Relaxed structures: TaNbO4

In TaNbO4, every Nb atom was replaced by V or Ir. Each began in the structure of TaNbO4, and the atoms and the lattice relaxed within its symmetry.

TaNbO4 (P21/c), unstable to distortion according to a learned potential, relaxed in LAK (VASP):
{"group": "P2_1/c", "cell": {"a": 5.774, "b": 4.964, "c": 5.767, "beta": 118.69}, "sites": [["Nb", "2a", 0, 0, 0], ["O", "4e", 0.1508, 0.7108, 0.8659], ["O", "4e", 0.3635, 0.2169, 0.1524], ["Ta", "2d", 0.5, 0, 0.5]]}

TaNbO4 (P21/c), unstable to distortion according to a learned potential, relaxed in RPBE (SIESTA):
{"group": "P2_1/c", "cell": {"a": 5.79, "b": 4.993, "c": 5.786, "beta": 119.15}, "sites": [["Nb", "2a", 0, 0, 0], ["O", "4e", 0.1495, 0.7092, 0.8613], ["O", "4e", 0.3604, 0.2139, 0.15], ["Ta", "2d", 0.5, 0, 0.5]]}

TaVO4 (P21/c), spin-polarized, relaxed in LAK (VASP):
{"group": "P2_1/c", "cell": {"a": 5.641, "b": 4.714, "c": 5.617, "beta": 113.95}, "sites": [["O", "4e", 0.1582, 0.6958, 0.8554], ["O", "4e", 0.3564, 0.2036, 0.1606], ["Ta", "2d", 0.5, 0, 0.5], ["V", "2a", 0, 0, 0]]}

TaVO4 (P21/c), spin-polarized, relaxed in RPBE (SIESTA):
{"group": "P2_1/c", "cell": {"a": 5.636, "b": 4.759, "c": 5.648, "beta": 114.68}, "sites": [["O", "4e", 0.1564, 0.6972, 0.8565], ["O", "4e", 0.3549, 0.2017, 0.158], ["Ta", "2d", 0.5, 0, 0.5], ["V", "2a", 0, 0, 0]]}

TaIrO4 (P21/c), unstable to distortion according to a learned potential, relaxed in PBEsol (VASP):
{"group": "P2_1/c", "cell": {"a": 5.624, "b": 4.84, "c": 5.579, "beta": 116.75}, "sites": [["Ir", "2a", 0, 0, 0], ["O", "4e", 0.158, 0.6967, 0.8686], ["O", "4e", 0.3608, 0.1953, 0.1487], ["Ta", "2d", 0.5, 0, 0.5]]}

TaIrO4 (P21/c), unstable to distortion according to a learned potential, relaxed in LAK (VASP):
{"group": "P2_1/c", "cell": {"a": 5.681, "b": 4.822, "c": 5.665, "beta": 114.24}, "sites": [["Ir", "2a", 0, 0, 0], ["O", "4e", 0.165, 0.6912, 0.8663], ["O", "4e", 0.3604, 0.199, 0.1612], ["Ta", "2d", 0.5, 0, 0.5]]}

TaIrO4 (P21/c), unstable to distortion according to a learned potential, relaxed in RPBE (SIESTA):
{"group": "P2_1/c", "cell": {"a": 5.678, "b": 4.869, "c": 5.677, "beta": 115.6}, "sites": [["Ir", "2a", 0, 0, 0], ["O", "4e", 0.1605, 0.6941, 0.8672], ["O", "4e", 0.361, 0.1974, 0.1567], ["Ta", "2d", 0.5, 0, 0.5]]}

TaIrO4 (P21/c), held on the lattice of TaNbO4, relaxed in PBEsol (VASP):
{"group": "P2_1/c", "cell": {"a": 5.712, "b": 4.932, "c": 5.71, "beta": 119.5}, "sites": [["Ir", "2a", 0, 0, 0], ["O", "4e", 0.1586, 0.7032, 0.8667], ["O", "4e", 0.3607, 0.203, 0.1522], ["Ta", "2d", 0.5, 0, 0.5]]}

TaIrO4 (P21/c), held on the lattice of TaNbO4, relaxed in LAK (VASP):
{"group": "P2_1/c", "cell": {"a": 5.774, "b": 4.965, "c": 5.767, "beta": 118.69}, "sites": [["Ir", "2a", 0, 0, 0], ["O", "4e", 0.1637, 0.6981, 0.8674], ["O", "4e", 0.3623, 0.2048, 0.1593], ["Ta", "2d", 0.5, 0, 0.5]]}

TaIrO4 (P21/c), held on the lattice of TaNbO4, relaxed in RPBE (SIESTA):
{"group": "P2_1/c", "cell": {"a": 5.79, "b": 4.993, "c": 5.786, "beta": 119.15}, "sites": [["Ir", "2a", 0, 0, 0], ["O", "4e", 0.1613, 0.7003, 0.8674], ["O", "4e", 0.3613, 0.2033, 0.157], ["Ta", "2d", 0.5, 0, 0.5]]}
